Relaxed structures: BaSr4O5

In BaSr4O5, a fraction x of the Sr atoms was replaced by Ca. Every composition used one cell of 10 atoms with 4 of these sites, and the atoms and the lattice relaxed.

BaSr4O5 (C2/m), relaxed in vdW-DF-cx (SIESTA):
{"group": "C2/m", "cell": {"a": 12.265, "b": 3.69, "c": 9.071, "beta": 119.55}, "sites": [["Ba", "2a", 0, 0, 0], ["O", "2c", 0, 0, 0.5], ["O", "4i", 0.1058, 0.5, 0.8925], ["O", "4i", 0.2036, 0, 0.3089], ["Sr", "4i", 0.1009, 0.5, 0.4046], ["Sr", "4i", 0.1984, 0, 0.7964]]}

BaSr3CaO5 (Cm), relaxed in r2SCAN (our DFT code):
{"group": "Cm", "cell": {"a": 12.173, "b": 3.638, "c": 8.98, "beta": 119.54}, "sites": [["Ba", "2a", 0.0017, 0, 0.0029], ["Ca", "2a", 0.3032, 0.5, 0.2039], ["O", "2a", 0.1099, 0.5, 0.9012], ["O", "2a", 0.2081, 0, 0.3023], ["O", "2a", 0.2956, 0.5, 0.6902], ["O", "2a", 0.3885, 0, 0.114], ["O", "2a", 0.4962, 0.5, 0.492], ["Sr", "2a", 0.0988, 0.5, 0.4014], ["Sr", "2a", 0.2004, 0, 0.8018], ["Sr", "2a", 0.3977, 0, 0.5902]]}

BaSr3CaO5 (Cm), relaxed in PBEsol (our DFT code):
{"group": "Cm", "cell": {"a": 12.08, "b": 3.611, "c": 8.912, "beta": 119.53}, "sites": [["Ba", "2a", 0.0017, 0, 0.0029], ["Ca", "2a", 0.3032, 0.5, 0.2039], ["O", "2a", 0.1097, 0.5, 0.9014], ["O", "2a", 0.2079, 0, 0.3023], ["O", "2a", 0.2958, 0.5, 0.6904], ["O", "2a", 0.3887, 0, 0.1136], ["O", "2a", 0.4962, 0.5, 0.4921], ["Sr", "2a", 0.0988, 0.5, 0.4014], ["Sr", "2a", 0.2004, 0, 0.8018], ["Sr", "2a", 0.3976, 0, 0.5903]]}

BaSr2Ca2O5 (C2/m), relaxed in PBEsol (our DFT code):
{"group": "C2/m", "cell": {"a": 11.972, "b": 3.549, "c": 8.777, "beta": 119.39}, "sites": [["Ba", "2a", 0, 0, 0], ["Ca", "4i", 0.2, 0, 0.8031], ["O", "2c", 0, 0, 0.5], ["O", "4i", 0.115, 0.5, 0.8953], ["O", "4i", 0.209, 0, 0.3023], ["Sr", "4i", 0.1001, 0.5, 0.4059]]}

BaSr2Ca2O5 (C2/m), relaxed in vdW-DF-cx (SIESTA):
{"group": "C2/m", "cell": {"a": 12.029, "b": 3.571, "c": 8.826, "beta": 119.37}, "sites": [["Ba", "2a", 0, 0, 0], ["Ca", "4i", 0.1999, 0, 0.8025], ["O", "2c", 0, 0, 0.5], ["O", "4i", 0.1151, 0.5, 0.8951], ["O", "4i", 0.2091, 0, 0.3026], ["Sr", "4i", 0.1, 0.5, 0.4055]]}

BaSrCa3O5 (Cm), relaxed in PBEsol (our DFT code):
{"group": "Cm", "cell": {"a": 11.776, "b": 3.501, "c": 8.692, "beta": 119.4}, "sites": [["Ba", "2a", 0.0002, 0, 0.9976], ["Ca", "2a", 0.1972, 0, 0.799], ["Ca", "2a", 0.304, 0.5, 0.2077], ["Ca", "2a", 0.4005, 0, 0.5933], ["O", "2a", 0.1065, 0.5, 0.8801], ["O", "2a", 0.2139, 0, 0.3123], ["O", "2a", 0.2974, 0.5, 0.693], ["O", "2a", 0.3831, 0, 0.1051], ["O", "2a", 0.4951, 0.5, 0.5035], ["Sr", "2a", 0.1021, 0.5, 0.4083]]}

BaCa4O5 (C2/m), relaxed in vdW-DF-cx (SIESTA):
{"group": "C2/m", "cell": {"a": 11.604, "b": 3.479, "c": 8.658, "beta": 119.4}, "sites": [["Ba", "2a", 0, 0, 0], ["Ca", "4i", 0.1017, 0.5, 0.4087], ["Ca", "4i", 0.1946, 0, 0.789], ["O", "2c", 0, 0, 0.5], ["O", "4i", 0.1087, 0.5, 0.8803], ["O", "4i", 0.2072, 0, 0.3168]]}
